Relaxed structures: NiAl

In NiAl, every Ni atom was replaced by Ru or Ir. Each began in the structure of NiAl, and the atoms and the lattice relaxed within its symmetry.

NiAl (Pm-3m), relaxed in RPBE (SIESTA):
{"group": "Pm-3m", "cell": {"a": 2.914}, "sites": [["Al", "1b", 0.5, 0.5, 0.5], ["Ni", "1a", 0, 0, 0]]}

RuAl (Pm-3m), held on the lattice of NiAl, relaxed in r2SCAN (VASP):
{"group": "Pm-3m", "cell": {"a": 2.861}, "sites": [["Al", "1b", 0.5, 0.5, 0.5], ["Ru", "1a", 0, 0, 0]]}

RuAl (Pm-3m), held on the lattice of NiAl, relaxed in RPBE (SIESTA):
{"group": "Pm-3m", "cell": {"a": 2.914}, "sites": [["Al", "1b", 0.5, 0.5, 0.5], ["Ru", "1a", 0, 0, 0]]}
